Relaxed structures: HfMoPt4Si6

In HfMoPt4Si6, one Si atom in 12 (next to 2 Hf, 2 Mo and 2 Pt) was replaced by Al, Ga or Ge. All runs used one cell of 24 atoms, in which the atoms and the lattice relaxed.

HfMoPt4Si6 (Pm), relaxed in HSE06:
{"group": "Pm", "cell": {"a": 5.518, "b": 3.53, "c": 9.366, "beta": 90.1}, "sites": [["Hf", "1a", 0.4964, 0, 0.401], ["Mo", "1a", 0.9998, 0, 0.6103], ["Pt", "1a", 0.499, 0, 0.7201], ["Pt", "1a", 0.9972, 0, 0.28], ["Pt", "1b", 0.4973, 0.5, 0.9639], ["Pt", "1b", 0.9956, 0.5, 0.0275], ["Si", "1a", 0.1546, 0, 0.875], ["Si", "1a", 0.6524, 0, 0.1184], ["Si", "1b", 0.3142, 0.5, 0.2089], ["Si", "1b", 0.3219, 0.5, 0.5815], ["Si", "1b", 0.8098, 0.5, 0.7767], ["Si", "1b", 0.8592, 0.5, 0.4368]]}

Al substituting for Si (next to 2 Hf, 2 Mo and 2 Pt) in HfMoPt4Si6 (Pm), 1 in 12, relaxed in r2SCAN:
24
Lattice="5.5336 -3.5639 -0.0034 -5.5336 -3.5639 0.0034 0.0056 3.5639 -9.4076" pbc="T T T"
Pt -2.756 -1.782 -9.148
Pt 2.773 -1.782 -9.044
Si -4.678 -0.024 -8.209
Si 0.855 0.024 -8.212
Si -0.97 -1.782 -7.331
Si -1.124 1.782 -7.257
Pt -2.758 -0.136 -6.791
Pt 2.776 0.136 -6.795
Mo -0.028 -3.592 -5.73
Mo -0.028 0.028 -5.73
Al 1.906 -1.782 -5.61
Si -3.827 -1.782 -5.421
Si 4.62 -1.782 -4.155
Si -0.701 -1.782 -4.081
Hf 2.754 -3.653 -3.743
Hf -2.78 -3.475 -3.739
Pt -0.018 -3.617 -2.636
Pt -0.018 0.053 -2.636
Si 1.676 -1.782 -2.012
Si -3.77 -1.782 -1.923
Si 3.626 -3.582 -1.105
Si -1.908 -3.546 -1.102
Pt 0.002 -5.346 -0.229
Pt -0.014 -1.782 -0.249

Al substituting for Si (next to 2 Hf, 2 Mo and 2 Pt) in HfMoPt4Si6 (Pm), 1 in 12, relaxed in PBEsol:
24
Lattice="5.4988 -3.5695 -0.0028 -5.4988 -3.5695 0.0028 0.0046 3.5695 -9.3158" pbc="T T T"
Pt -2.768 -1.785 -9.038
Pt 2.724 -1.785 -8.935
Si -4.644 -0.024 -8.145
Si 0.855 0.024 -8.147
Si -0.963 -1.785 -7.252
Si -1.1 1.785 -7.188
Pt -2.726 -0.13 -6.714
Pt 2.773 0.13 -6.717
Mo -0.022 -3.602 -5.669
Mo -0.022 0.032 -5.669
Al 1.882 -1.785 -5.541
Si -3.793 -1.785 -5.357
Si -0.718 -1.785 -4.055
Si 4.593 -1.785 -4.102
Hf 2.745 -3.649 -3.709
Hf -2.754 -3.49 -3.706
Pt -0.005 -3.613 -2.615
Pt -0.005 0.044 -2.615
Si 1.681 -1.785 -2.006
Si -3.753 -1.785 -1.925
Si -1.893 -3.551 -1.078
Si 3.606 -3.588 -1.081
Pt -0.025 -5.354 -0.251
Pt -0.041 -1.785 -0.272

Al substituting for Si (next to 2 Hf, 2 Mo and 2 Pt) in HfMoPt4Si6 (Pm), 1 in 12, relaxed in HSE06:
24
Lattice="5.5374 -3.5337 -0.0064 -5.5374 -3.5337 0.0064 0.0108 3.5337 -9.3938" pbc="T T T"
Pt -2.759 -1.767 -9.138
Pt 2.776 -1.767 -9.002
Si -4.67 -0.033 -8.191
Si 0.867 0.033 -8.197
Si -0.947 -1.767 -7.321
Si -1.125 1.767 -7.227
Pt -2.75 -0.16 -6.781
Pt 2.787 0.16 -6.787
Mo -0.021 -3.554 -5.721
Mo -0.021 0.021 -5.721
Al 1.915 -1.767 -5.631
Si -3.855 -1.767 -5.406
Si 4.605 -1.767 -4.189
Si -0.685 -1.767 -4.066
Hf 2.757 -3.634 -3.744
Hf -2.78 -3.434 -3.738
Pt -0.018 -3.613 -2.634
Pt -0.018 0.079 -2.634
Si 1.653 -1.767 -2.015
Si -3.75 -1.767 -1.892
Si 3.636 -3.556 -1.099
Si -1.902 -3.512 -1.093
Pt -0.024 -1.767 -0.264
Pt -0.001 -5.301 -0.229

Ga substituting for Si (next to 2 Hf, 2 Mo and 2 Pt) in HfMoPt4Si6 (Pm), 1 in 12, relaxed in r2SCAN:
24
Lattice="5.5383 -3.565 0.0053 -5.5383 -3.565 -0.0053 -0.009 3.565 -9.3965" pbc="T T T"
Pt -2.772 -1.783 -9.134
Pt 2.762 -1.783 -9.047
Si -4.697 -0.017 -8.21
Si 0.841 0.017 -8.204
Si -1.02 -1.783 -7.313
Si -1.125 1.783 -7.264
Pt -2.768 -0.1 -6.798
Pt 2.77 0.1 -6.793
Mo -0.039 -3.6 -5.727
Mo -0.039 0.035 -5.727
Ga 1.837 -1.783 -5.493
Si -3.815 -1.783 -5.449
Si -0.736 -1.783 -4.088
Si 4.664 -1.783 -4.118
Hf -2.781 -3.488 -3.753
Hf 2.758 -3.642 -3.748
Pt -0.013 -3.599 -2.633
Pt -0.013 0.034 -2.633
Si 1.696 -1.783 -2
Si -3.785 -1.783 -1.939
Si -1.91 -3.551 -1.108
Si 3.628 -3.58 -1.103
Pt -0.001 -5.348 -0.231
Pt -0.009 -1.783 -0.248

Ga substituting for Si (next to 2 Hf, 2 Mo and 2 Pt) in HfMoPt4Si6 (Pm), 1 in 12, relaxed in PBEsol:
24
Lattice="5.5017 -3.5695 0.0036 -5.5017 -3.5695 -0.0036 -0.0062 3.5695 -9.3087" pbc="T T T"
Pt -2.78 -1.785 -9.024
Pt 2.715 -1.785 -8.945
Si -4.657 -0.016 -8.146
Si 0.844 0.016 -8.143
Si -1.006 -1.785 -7.234
Si -1.099 1.785 -7.197
Pt -2.733 -0.091 -6.723
Pt 2.769 0.091 -6.719
Mo -0.028 -3.608 -5.669
Mo -0.028 0.039 -5.669
Si -3.774 -1.785 -5.388
Ga 1.82 -1.785 -5.429
Si -0.748 -1.785 -4.064
Si 4.63 -1.785 -4.073
Hf 2.747 -3.638 -3.715
Hf -2.754 -3.501 -3.718
Pt -0.001 -3.595 -2.613
Pt -0.001 0.026 -2.613
Si 1.699 -1.785 -1.995
Si -3.767 -1.785 -1.94
Si -1.894 -3.555 -1.084
Si 3.607 -3.584 -1.08
Pt -0.029 -5.354 -0.253
Pt -0.037 -1.785 -0.271

Ga substituting for Si (next to 2 Hf, 2 Mo and 2 Pt) in HfMoPt4Si6 (Pm), 1 in 12, relaxed in HSE06:
24
Lattice="5.5369 -3.5422 -0.0001 -5.5369 -3.5422 0.0001 0.0002 3.5422 -9.3773" pbc="T T T"
Pt -2.768 -1.771 -9.117
Pt 2.768 -1.771 -9.003
Si -4.683 -0.026 -8.186
Si 0.854 0.026 -8.186
Si -0.987 -1.771 -7.3
Si -1.126 1.771 -7.225
Pt -2.755 -0.127 -6.785
Pt 2.782 0.127 -6.785
Mo -0.031 -3.57 -5.713
Mo -0.031 0.028 -5.713
Ga 1.858 -1.771 -5.517
Si -3.839 -1.771 -5.431
Si -0.714 -1.771 -4.07
Si 4.641 -1.771 -4.15
Hf 2.758 -3.634 -3.746
Hf -2.779 -3.45 -3.746
Pt -0.013 -3.6 -2.628
Pt -0.013 0.058 -2.628
Si 1.674 -1.771 -2.003
Si -3.76 -1.771 -1.908
Si 3.634 -3.561 -1.096
Si -1.903 -3.523 -1.096
Pt -0.019 -1.771 -0.263
Pt -0.002 -5.313 -0.234

Ge substituting for Si (next to 2 Hf, 2 Mo and 2 Pt) in HfMoPt4Si6 (Pm), 1 in 12, relaxed in r2SCAN:
24
Lattice="5.5411 -3.5585 0.0206 -5.5411 -3.5585 -0.0206 -0.0349 3.5585 -9.3971" pbc="T T T"
Pt -2.806 -1.779 -9.109
Pt 2.732 -1.779 -9.063
Si -4.72 -0.006 -8.24
Si 0.821 0.006 -8.219
Si -1.089 -1.779 -7.311
Si -1.108 1.779 -7.313
Pt -2.796 -0.037 -6.803
Pt 2.745 0.037 -6.783
Mo -0.047 -3.584 -5.736
Mo -0.047 0.026 -5.736
Si -3.79 -1.779 -5.469
Ge 1.756 -1.779 -5.405
Si -0.806 -1.779 -4.099
Si 4.746 -1.779 -4.046
Hf -2.789 -3.533 -3.77
Hf 2.752 -3.584 -3.75
Pt -0.016 -3.55 -2.629
Pt -0.016 -0.008 -2.629
Si -3.811 -1.779 -1.978
Si 1.74 -1.779 -1.97
Si -1.927 -3.551 -1.128
Si 3.614 -3.566 -1.107
Pt -0.01 -5.338 -0.239
Pt -0.01 -1.779 -0.25

Ge substituting for Si (next to 2 Hf, 2 Mo and 2 Pt) in HfMoPt4Si6 (Pm), 1 in 12, relaxed in PBEsol:
24
Lattice="5.5043 -3.5612 0.0146 -5.5043 -3.5612 -0.0146 -0.0249 3.5612 -9.3144" pbc="T T T"
Pt -2.805 -1.781 -9.004
Pt 2.694 -1.781 -8.966
Si -4.675 -0.007 -8.175
Si 0.829 0.007 -8.16
Si -1.062 -1.781 -7.238
Si -1.081 1.781 -7.243
Pt -2.755 -0.034 -6.73
Pt 2.749 0.034 -6.716
Mo -0.031 -3.59 -5.68
Mo -0.031 0.029 -5.68
Si -3.747 -1.781 -5.409
Ge 1.755 -1.781 -5.352
Si -0.812 -1.781 -4.074
Si 4.703 -1.781 -4.017
Hf 2.744 -3.584 -3.719
Hf -2.761 -3.538 -3.734
Pt -0.002 -3.55 -2.613
Pt -0.002 -0.011 -2.613
Si -3.786 -1.781 -1.974
Si 1.733 -1.781 -1.968
Si -1.907 -3.554 -1.101
Si 3.597 -3.568 -1.086
Pt -0.038 -5.342 -0.262
Pt -0.038 -1.781 -0.272

Ge substituting for Si (next to 2 Hf, 2 Mo and 2 Pt) in HfMoPt4Si6 (Pm), 1 in 12, relaxed in HSE06:
24
Lattice="5.5297 -3.547 0.0163 -5.5297 -3.547 -0.0163 -0.0276 3.547 -9.3586" pbc="T T T"
Pt -2.8 -1.774 -9.056
Pt 2.726 -1.774 -9.011
Si -4.703 -0.008 -8.204
Si 0.826 0.008 -8.187
Si -1.073 -1.774 -7.273
Si -1.097 1.774 -7.27
Pt -2.784 -0.04 -6.774
Pt 2.746 0.04 -6.757
Mo -0.039 -3.57 -5.712
Mo -0.039 0.023 -5.712
Si -3.787 -1.774 -5.452
Ge 1.757 -1.774 -5.397
Si -0.797 -1.774 -4.09
Si 4.739 -1.774 -4.046
Hf -2.781 -3.518 -3.758
Hf 2.749 -3.576 -3.741
Pt -0.013 -3.541 -2.619
Pt -0.013 -0.006 -2.619
Si -3.797 -1.774 -1.961
Si 1.739 -1.774 -1.96
Si 3.61 -3.555 -1.096
Si -1.919 -3.539 -1.112
Pt -0.018 -1.774 -0.26
Pt -0.017 -5.321 -0.25
